Relaxed structures: MgCd5Te6

In MgCd5Te6, one Te atom in 12 (site 1 of 3) was replaced by P, Se or Sb. All runs used one cell of 24 atoms, in which the atoms and the lattice relaxed.

MgCd5Te6 (P-4m2), relaxed in vdW-DF3-opt1 (Quantum ESPRESSO):
{"group": "P-4m2", "cell": {"a": 4.612, "c": 19.474}, "sites": [["Cd", "1c", 0.5, 0.5, 0.5], ["Cd", "2e", 0, 0, 0.3324], ["Cd", "2f", 0.5, 0.5, 0.1648], ["Mg", "1a", 0, 0, 0], ["Te", "2g", 0, 0.5, 0.2486], ["Te", "2g", 0, 0.5, 0.5838], ["Te", "2g", 0, 0.5, 0.9195]]}

P substituting for Te (site 1 of 3) in MgCd5Te6 (P-4m2), 1 in 12, spin-polarized, relaxed in r2SCAN (our DFT code):
24
Lattice="4.5963 4.5923 0 4.5963 -4.5923 0 0 4.5923 -19.3517" pbc="T T T"
Mg 4.596 -0.027 -19.229
Mg 4.596 4.619 -19.229
Te 2.298 4.592 -17.653
Te 6.894 4.592 -17.653
Cd 2.497 2.296 -15.944
Cd 6.695 2.296 -15.944
P 4.596 2.296 -14.54
Te 4.596 6.888 -14.534
Cd 4.596 0.199 -13.149
Cd 4.596 4.393 -13.149
Te 2.298 4.592 -11.44
Te 6.894 4.592 -11.44
Cd 2.266 2.296 -9.796
Cd 6.926 2.296 -9.796
Te 4.596 2.296 -8.154
Te 4.596 -2.296 -8.1
Cd 4.596 0.023 -6.465
Cd 4.596 4.569 -6.465
Te 2.298 0 -4.812
Te 6.894 0 -4.812
Cd 2.279 2.296 -3.144
Cd 6.914 2.296 -3.144
Te 4.596 -2.296 -1.466
Te 4.596 2.296 -1.515

P substituting for Te (site 1 of 3) in MgCd5Te6 (P-4m2), 1 in 12, spin-polarized, relaxed in PBEsol (our DFT code):
24
Lattice="4.5539 4.5498 0 4.5539 -4.5498 0 0 4.5498 -19.1577" pbc="T T T"
Mg 0 4.521 -19.035
Mg 4.554 4.579 -19.035
Te 2.277 4.55 -17.45
Te 6.831 4.55 -17.45
Cd 2.473 2.275 -15.77
Cd 6.635 2.275 -15.77
P 4.554 2.275 -14.38
Te 4.554 6.825 -14.377
Cd 4.554 0.193 -13.006
Cd 4.554 4.357 -13.006
Te 2.277 4.55 -11.324
Te 6.831 4.55 -11.324
Cd 2.245 2.275 -9.699
Cd 6.862 2.275 -9.699
Te 4.554 2.275 -8.08
Te 4.554 -2.275 -8.023
Cd 4.554 0.024 -6.409
Cd 4.554 4.526 -6.409
Te 2.277 0 -4.776
Te 6.831 0 -4.776
Cd 2.256 2.275 -3.129
Cd 6.852 2.275 -3.129
Te 4.554 -2.275 -1.469
Te 4.554 2.275 -1.524

P substituting for Te (site 1 of 3) in MgCd5Te6 (P-4m2), 1 in 12, spin-polarized, relaxed in r2SCAN+D4 (our DFT code):
24
Lattice="4.577 4.5726 0 4.577 -4.5726 0 0 4.5726 -19.2713" pbc="T T T"
Mg 4.577 -0.028 -19.148
Mg 4.577 4.601 -19.148
Te 2.289 4.573 -17.579
Te 6.866 4.573 -17.579
Cd 2.485 2.286 -15.878
Cd 6.669 2.286 -15.878
P 4.577 2.286 -14.479
Te 4.577 6.859 -14.473
Cd 4.577 0.198 -13.093
Cd 4.577 4.375 -13.093
Te 2.289 4.573 -11.394
Te 6.866 4.573 -11.394
Cd 2.255 2.286 -9.757
Cd 6.899 2.286 -9.757
Te 4.577 -2.286 -8.066
Te 4.577 2.286 -8.125
Cd 4.577 0.025 -6.439
Cd 4.577 4.547 -6.439
Te 2.289 0 -4.793
Te 6.866 0 -4.793
Cd 2.268 2.286 -3.13
Cd 6.886 2.286 -3.13
Te 4.577 -2.286 -1.456
Te 4.577 2.286 -1.508

P substituting for Te (site 1 of 3) in MgCd5Te6 (P-4m2), 1 in 12, spin-polarized, relaxed in HSE06 (our DFT code):
24
Lattice="4.6004 4.5687 0 4.6004 -4.5687 0 0 4.5687 -19.4752" pbc="T T T"
Mg 4.6 -0.026 -19.358
Mg 4.6 4.595 -19.358
Te 2.3 4.569 -17.785
Te 6.901 4.569 -17.785
Cd 2.503 2.284 -16.058
Cd 6.698 2.284 -16.058
P 4.6 2.284 -14.644
Te 4.6 6.853 -14.643
Cd 4.6 0.199 -13.208
Cd 4.6 4.37 -13.208
Te 2.3 4.569 -11.505
Te 6.901 4.569 -11.505
Cd 2.271 2.284 -9.841
Cd 6.93 2.284 -9.841
Te 4.6 -2.284 -8.153
Te 4.6 2.284 -8.201
Cd 4.6 0.02 -6.496
Cd 4.6 4.548 -6.496
Te 2.3 0 -4.845
Te 6.901 0 -4.845
Cd 2.282 2.284 -3.162
Cd 6.918 2.284 -3.162
Te 4.6 -2.284 -1.487
Te 4.6 2.284 -1.532

Se substituting for Te (site 1 of 3) in MgCd5Te6 (P-4m2), 1 in 12, relaxed in r2SCAN (our DFT code):
24
Lattice="4.6065 4.607 0 4.6065 -4.607 0 0 4.607 -19.4717" pbc="T T T"
Mg 4.606 4.63 -19.409
Mg 4.606 9.191 -19.409
Te 2.303 4.607 -17.822
Te 6.91 4.607 -17.822
Cd 2.393 2.304 -16.165
Cd 6.82 2.304 -16.165
Se 4.606 2.304 -14.635
Te 4.606 6.911 -14.629
Cd 4.606 0.095 -13.1
Cd 4.606 4.512 -13.1
Te 2.303 4.607 -11.451
Te 6.91 4.607 -11.451
Cd 2.273 2.304 -9.799
Cd 6.94 2.304 -9.799
Te 4.606 2.304 -8.173
Te 4.606 -2.304 -8.118
Cd 4.606 0.022 -6.493
Cd 4.606 4.585 -6.493
Te 2.303 0 -4.84
Te 6.91 0 -4.84
Cd 2.286 2.304 -3.187
Cd 6.927 2.304 -3.187
Te 4.606 -2.304 -1.503
Te 4.606 2.304 -1.548

Se substituting for Te (site 1 of 3) in MgCd5Te6 (P-4m2), 1 in 12, relaxed in PBEsol (our DFT code):
24
Lattice="4.5653 4.5659 0 4.5653 -4.5659 0 0 4.5659 -19.2817" pbc="T T T"
Mg 4.565 4.592 -19.221
Mg 4.565 9.106 -19.221
Te 2.283 4.566 -17.628
Te 6.848 4.566 -17.628
Cd 2.371 2.283 -15.993
Cd 6.76 2.283 -15.993
Se 4.565 2.283 -14.48
Te 4.565 6.849 -14.475
Cd 4.565 0.092 -12.962
Cd 4.565 4.474 -12.962
Te 2.283 4.566 -11.332
Te 6.848 4.566 -11.332
Cd 2.252 2.283 -9.702
Cd 6.879 2.283 -9.702
Te 4.565 2.283 -8.098
Te 4.565 -2.283 -8.039
Cd 4.565 0.023 -6.436
Cd 4.565 4.543 -6.436
Te 2.283 0 -4.804
Te 6.848 0 -4.804
Cd 2.263 2.283 -3.172
Cd 6.868 2.283 -3.172
Te 4.565 2.283 -1.56
Te 4.565 -2.283 -1.508

Se substituting for Te (site 1 of 3) in MgCd5Te6 (P-4m2), 1 in 12, relaxed in vdW-DF3-opt1 (Quantum ESPRESSO):
24
Lattice="4.5875 4.5883 0 4.5875 -4.5883 0 0 4.5883 -19.3621" pbc="T T T"
Mg 4.588 4.616 -19.3
Mg 4.588 9.149 -19.3
Te 2.294 4.588 -17.721
Te 6.881 4.588 -17.721
Cd 2.383 2.294 -16.072
Cd 6.792 2.294 -16.072
Se 4.588 2.294 -14.552
Te 4.588 6.882 -14.543
Cd 4.588 0.096 -13.025
Cd 4.588 4.492 -13.025
Te 2.294 4.588 -11.385
Te 6.881 4.588 -11.385
Cd 2.257 2.294 -9.744
Cd 6.918 2.294 -9.744
Te 4.588 -2.294 -8.065
Te 4.588 2.294 -8.135
Cd 4.588 0.028 -6.457
Cd 4.588 4.56 -6.457
Te 2.294 0 -4.814
Te 6.881 0 -4.814
Cd 2.271 2.294 -3.171
Cd 6.904 2.294 -3.171
Te 4.588 -2.294 -1.49
Te 4.588 2.294 -1.547

Se substituting for Te (site 1 of 3) in MgCd5Te6 (P-4m2), 1 in 12, relaxed in r2SCAN+D4 (our DFT code):
24
Lattice="4.5872 4.5878 0 4.5872 -4.5878 0 0 4.5878 -19.3868" pbc="T T T"
Mg 4.587 4.612 -19.324
Mg 4.587 9.151 -19.324
Te 2.294 4.588 -17.745
Te 6.881 4.588 -17.745
Cd 2.383 2.294 -16.094
Cd 6.792 2.294 -16.094
Se 4.587 2.294 -14.571
Te 4.587 6.882 -14.564
Cd 4.587 0.095 -13.043
Cd 4.587 4.492 -13.043
Te 2.294 4.588 -11.401
Te 6.881 4.588 -11.401
Cd 2.261 2.294 -9.757
Cd 6.913 2.294 -9.757
Te 4.587 -2.294 -8.081
Te 4.587 2.294 -8.14
Cd 4.587 0.024 -6.465
Cd 4.587 4.564 -6.465
Te 2.294 0 -4.819
Te 6.881 0 -4.819
Cd 2.275 2.294 -3.172
Cd 6.9 2.294 -3.172
Te 4.587 -2.294 -1.493
Te 4.587 2.294 -1.541

Se substituting for Te (site 1 of 3) in MgCd5Te6 (P-4m2), 1 in 12, relaxed in HSE06 (our DFT code):
24
Lattice="4.6071 4.6074 0 4.6071 -4.6074 0 0 4.6074 -19.5051" pbc="T T T"
Mg 4.607 4.629 -19.444
Mg 4.607 9.193 -19.444
Te 2.304 4.607 -17.856
Te 6.911 4.607 -17.856
Cd 2.393 2.304 -16.198
Cd 6.821 2.304 -16.198
Se 4.607 2.304 -14.66
Te 4.607 6.911 -14.657
Cd 4.607 0.092 -13.12
Cd 4.607 4.516 -13.12
Te 2.304 4.607 -11.468
Te 6.911 4.607 -11.468
Cd 2.277 2.304 -9.814
Cd 6.938 2.304 -9.814
Te 4.607 2.304 -8.181
Te 4.607 -2.304 -8.134
Cd 4.607 0.019 -6.502
Cd 4.607 4.589 -6.502
Te 2.304 0 -4.847
Te 6.911 0 -4.847
Cd 2.288 2.304 -3.191
Cd 6.926 2.304 -3.191
Te 4.607 -2.304 -1.508
Te 4.607 2.304 -1.549

Sb substituting for Te (site 1 of 3) in MgCd5Te6 (P-4m2), 1 in 12, spin-polarized, relaxed in r2SCAN (our DFT code):
24
Lattice="4.5919 4.5726 0 4.5919 -4.5726 0 0 4.5726 -19.9559" pbc="T T T"
Te 2.296 4.573 -18.375
Te 6.888 4.573 -18.375
Cd 2.352 2.286 -16.673
Cd 6.832 2.286 -16.673
Sb 4.592 2.286 -15.003
Te 4.592 6.859 -14.996
Cd 4.592 0.056 -13.316
Cd 4.592 4.517 -13.316
Te 2.296 4.573 -11.63
Te 6.888 4.573 -11.63
Cd 2.297 2.286 -9.955
Cd 6.886 2.286 -9.955
Te 4.592 -2.286 -8.296
Te 4.592 2.286 -8.29
Cd 4.592 -0.001 -6.619
Cd 4.592 4.574 -6.619
Te 2.296 0 -4.964
Te 6.888 0 -4.964
Cd 2.297 2.286 -3.289
Cd 6.886 2.286 -3.289
Te 4.592 -2.286 -1.629
Te 4.592 2.286 -1.625
Mg 4.592 -0.002 -0.016
Mg 4.592 4.574 -0.016

Sb substituting for Te (site 1 of 3) in MgCd5Te6 (P-4m2), 1 in 12, spin-polarized, relaxed in PBEsol (our DFT code):
24
Lattice="4.5486 4.5305 0 4.5486 -4.5305 0 0 4.5305 -19.7624" pbc="T T T"
Te 2.274 4.53 -18.171
Te 6.823 4.53 -18.171
Cd 2.324 2.265 -16.493
Cd 6.773 2.265 -16.493
Sb 4.549 2.265 -14.844
Te 4.549 6.796 -14.838
Cd 4.549 0.05 -13.181
Cd 4.549 4.481 -13.181
Te 2.274 4.53 -11.517
Te 6.823 4.53 -11.517
Cd 2.278 2.265 -9.86
Cd 6.819 2.265 -9.86
Te 4.549 -2.265 -8.223
Te 4.549 2.265 -8.213
Cd 4.549 -0.003 -6.564
Cd 4.549 4.533 -6.564
Te 2.274 0 -4.928
Te 6.823 0 -4.928
Cd 2.277 2.265 -3.274
Cd 6.82 2.265 -3.274
Te 4.549 -2.265 -1.637
Te 4.549 2.265 -1.628
Mg 0 0.004 -0.014
Mg 4.549 -0.004 -0.014

Sb substituting for Te (site 1 of 3) in MgCd5Te6 (P-4m2), 1 in 12, spin-polarized, relaxed in r2SCAN+D4 (our DFT code):
24
Lattice="4.5723 4.5525 0 4.5723 -4.5525 0 0 4.5525 -19.8811" pbc="T T T"
Te 2.286 4.552 -18.306
Te 6.858 4.552 -18.306
Cd 2.341 2.276 -16.609
Cd 6.804 2.276 -16.609
Sb 4.572 2.276 -14.946
Te 4.572 6.829 -14.94
Cd 4.572 0.054 -13.267
Cd 4.572 4.499 -13.267
Te 2.286 4.552 -11.588
Te 6.858 4.552 -11.588
Cd 2.288 2.276 -9.918
Cd 6.857 2.276 -9.918
Te 4.572 -2.276 -8.267
Te 4.572 2.276 -8.26
Cd 4.572 -0.002 -6.595
Cd 4.572 4.554 -6.595
Te 2.286 0 -4.946
Te 6.858 0 -4.946
Cd 2.288 2.276 -3.277
Cd 6.857 2.276 -3.277
Te 4.572 -2.276 -1.622
Te 4.572 2.276 -1.617
Mg 4.572 -0.002 -0.014
Mg 4.572 4.554 -0.014
